Computed properties of YAuO2 (R-3m)

This crystal was built from LaCuO2 (R-3m) by replacing La by Y, then replacing Cu by Au.

How was it computed?
We optimised the atoms and lattice with plane-wave r2SCAN in our DFT code, keeping the symmetry. We then ran the hybrid HSE06 (Quantum ESPRESSO) on the result. For comparison we relaxed it with PBEsol (our DFT code).

Computing times, on virtual CPUs of a shared Intel Xeon server
Method | k-points | One run
r2SCAN (our DFT code) | 9×9×5 | 62 s on 1 CPU
PBEsol (our DFT code) | 9×9×5 | 29 s on 1 CPU
r2SCAN+D3(BJ)-ATM (our DFT code) | 9×9×5 | 37 s on 1 CPU
SCAN+rVV10 (VASP) | 9×9×5 | not given
B1WC (VASP) | 5×5×3 | not given
HSE06 (Quantum ESPRESSO) | 5×5×3 | not given
RPA@r2SCAN (VASP) | n/a | not given
HSE06+BSE (VASP) | 8×8×4 | not given
One run is the wall time to compute the 4-atom cell from scratch, at fixed geometry with those k-points, plus any analysis of its bands, orbitals and charges, which differs between methods. The time of a method with +BSE in its name includes its semilocal bands and screening, but not the run whose gap it borrows. The RPA's time for a cell covers about twenty starts of its program, on the primitive cell and several k-meshes, which count as one run.

The HSE06 k-mesh misses a band edge, which was reached by a step of 0.61 eV along the r2SCAN bands.

Where are the atoms?
The crystal is trigonal (R-3m). Its primitive cell in extended XYZ format, in Å:
4
Lattice="-1.7779 3.0794 0 3.5557 0 0.0001 -1.7782 -1.0266 -6.0269" pbc="T T T"
O -1.778 1.026 -5.033
O 1.778 1.026 -0.994
Au -1.778 1.026 -3.013
Y 0 0 0

Y has 6 O at 2.28 Å.

What does the calculation predict?
Property | r2SCAN | HSE06 | PBEsol
Band gap (eV) | 3.02 | 3.64 | 2.53
Formation energy (eV/atom) | −2.453 | n/a | −2.267
Volume per atom (Å³) | 16.50 | n/a | 16.17
Mean static permittivity | 11.1 | n/a | 12.1
Bulk modulus (GPa) | n/a | n/a | 126
Harmonic-mean electron mass (m_e) | 0.415 | n/a | 0.374

In r2SCAN the gap is direct; the valence edge is mainly Au d and Au s; the conduction edge is mainly Y d and Au p. Excitons were added by the Bethe-Salpeter equation (HSE06+BSE, in VASP), on r2SCAN bands moved rigidly to the gap of HSE06. The equation's k-mesh and limited bands can put its refractive index 5% off, or 10% near the absorption edge. HSE06's gap is often 1 to 3 eV too narrow in a wide-gap crystal, and about 1 eV in a thin film, which puts the excitons too low by as much, and an index up to 15% too high. In HSE06+BSE, the mean refractive index at 589 nm is 2.62.

What is known of its stability?
At 0 K, r2SCAN finds no imaginary vibration at the zone centre. The RPA's numerical error is about 5 meV per atom in a crystal with a clear gap and 15 in one without, or at times three times that, so it doesn't resolve smaller differences. In RPA@r2SCAN (VASP), at the r2SCAN geometry, this crystal's formation energy from the elements is −2.438 eV/atom.